Relaxed structures: BaLaTe2

In BaLaTe2, every La atom was replaced by Y or Lu. Each began in the structure of BaLaTe2, and the atoms and the lattice relaxed within its symmetry.

BaLaTe2 (P4/mmm), relaxed in LAK (VASP):
{"group": "P4/mmm", "cell": {"a": 4.847, "c": 6.853}, "sites": [["Ba", "1a", 0, 0, 0], ["La", "1d", 0.5, 0.5, 0.5], ["Te", "1b", 0, 0, 0.5], ["Te", "1c", 0.5, 0.5, 0]]}

BaYTe2 (P4/mmm), relaxed in PBEsol (our DFT code):
{"group": "P4/mmm", "cell": {"a": 4.595, "c": 6.463}, "sites": [["Ba", "1a", 0, 0, 0], ["Te", "1b", 0, 0, 0.5], ["Te", "1c", 0.5, 0.5, 0], ["Y", "1d", 0.5, 0.5, 0.5]]}

BaYTe2 (P4/mmm), relaxed in LAK (VASP):
{"group": "P4/mmm", "cell": {"a": 4.747, "c": 6.69}, "sites": [["Ba", "1a", 0, 0, 0], ["Te", "1b", 0, 0, 0.5], ["Te", "1c", 0.5, 0.5, 0], ["Y", "1d", 0.5, 0.5, 0.5]]}

BaLuTe2 (P4/mmm), unstable to distortion according to a learned potential, relaxed in PBEsol (our DFT code):
{"group": "P4/mmm", "cell": {"a": 4.566, "c": 6.42}, "sites": [["Ba", "1a", 0, 0, 0], ["Lu", "1d", 0.5, 0.5, 0.5], ["Te", "1b", 0, 0, 0.5], ["Te", "1c", 0.5, 0.5, 0]]}

BaLuTe2 (P4/mmm), unstable to distortion according to a learned potential, relaxed in LAK (VASP):
{"group": "P4/mmm", "cell": {"a": 4.727, "c": 6.649}, "sites": [["Ba", "1a", 0, 0, 0], ["Lu", "1d", 0.5, 0.5, 0.5], ["Te", "1b", 0, 0, 0.5], ["Te", "1c", 0.5, 0.5, 0]]}

BaLuTe2 (P4/mmm), held on the lattice of BaLaTe2, relaxed in r2SCAN (our DFT code):
{"group": "P4/mmm", "cell": {"a": 4.769, "c": 6.741}, "sites": [["Ba", "1a", 0, 0, 0], ["Lu", "1d", 0.5, 0.5, 0.5], ["Te", "1b", 0, 0, 0.5], ["Te", "1c", 0.5, 0.5, 0]]}

BaLuTe2 (P4/mmm), held on the lattice of BaLaTe2, relaxed in PBEsol (our DFT code):
{"group": "P4/mmm", "cell": {"a": 4.687, "c": 6.62}, "sites": [["Ba", "1a", 0, 0, 0], ["Lu", "1d", 0.5, 0.5, 0.5], ["Te", "1b", 0, 0, 0.5], ["Te", "1c", 0.5, 0.5, 0]]}

BaLuTe2 (P4/mmm), held on the lattice of BaLaTe2, relaxed in LAK (VASP):
{"group": "P4/mmm", "cell": {"a": 4.846, "c": 6.852}, "sites": [["Ba", "1a", 0, 0, 0], ["Lu", "1d", 0.5, 0.5, 0.5], ["Te", "1b", 0, 0, 0.5], ["Te", "1c", 0.5, 0.5, 0]]}
